CoIrSb2O8 (P-1)

CoIrSb2O8 was built from IrBiO4 (C2/c) by replacing Bi by Sb, then replacing 50% of the Ir by Co in an ordered pattern.

Method
r2SCAN: meta-GGA DFT (VASP), gave the structure
PBEsol: plane-wave DFT (VASP), relaxed for itself
PET-OMat-S: machine-learned potential, relaxed for itself

Computing times, on virtual CPUs of a shared Intel Xeon server
Method | k-points | One run
r2SCAN (VASP) | 7×7×6 | not given
r2SCAN (GPAW) | 7×7×6 | 17 min on 8 CPUs
PBEsol (VASP) | 7×7×6 | not given
TM (VASP) | 7×7×6 | not given
HSE06 (VASP) | 4×4×3 | not given
PET-OMat-S | n/a | under 1 s on 1 CPU
PBEsol+DMFT (w2dynamics) | 8×6×6 | not given
One run is the wall time to compute the 12-atom cell from scratch, at fixed geometry with those k-points, plus any analysis of its bands, orbitals and charges, which differs between methods. DMFT's k-points and times are for primitive cells, which can have fewer atoms, and one run covers its bands and all the iterations of its loop.

The properties listed below are for a state with no moment on Co. The density of states is a broadened average over interpolated bands, and can be 20% or more from the value at the Fermi level itself.

Structure
data_CoIrSb2O8
_symmetry_space_group_name_H-M 'P-1'
_symmetry_Int_Tables_number 2
_cell_length_a 4.556
_cell_length_b 5.288
_cell_length_c 5.971
_cell_angle_alpha 96.03
_cell_angle_beta 110.22
_cell_angle_gamma 91.33
loop_
_atom_site_label
_atom_site_fract_x
_atom_site_fract_y
_atom_site_fract_z
O1 0.5146 0.4538 0.1947
O2 0.2905 0.0618 0.8356
O3 0.1168 0.2985 0.3772
O4 0.2834 0.7938 0.3841
Co1 0.5 0.5 0.5
Ir1 0 0 0.5
Sb1 0.2767 0.7381 0.0092

Properties
Formation energy (eV/atom): r2SCAN gives −1.127, PBEsol gives −1.101
Volume per atom (Å³): r2SCAN gives 11.16, PBEsol gives 11.18, PET-OMat-S gives 11.77
Bulk modulus (GPa): PET-OMat-S gives 93
Density of states within 0.4 eV of E_F (states/eV per atom): r2SCAN gives 0.43, PBEsol gives 0.50

It has no band gap in r2SCAN, and the states at the Fermi level are mainly O p and Ir d. Dynamical mean-field theory (PBEsol+DMFT in w2dynamics; U = 8.1 eV and J = 0.88 eV on Co d; a static U of 8 eV on O p and 2 eV on Sb p) describes the paramagnet at 600 K. Such results depend on U and J, and some true Mott insulators stay metals. The paramagnet is a Fermi liquid. It has a mass enhancement of 1.1 and no large unscreened d moment.

Stability
At 0 K, PET-OMat-S finds no imaginary vibration in a supercell of 24 atoms.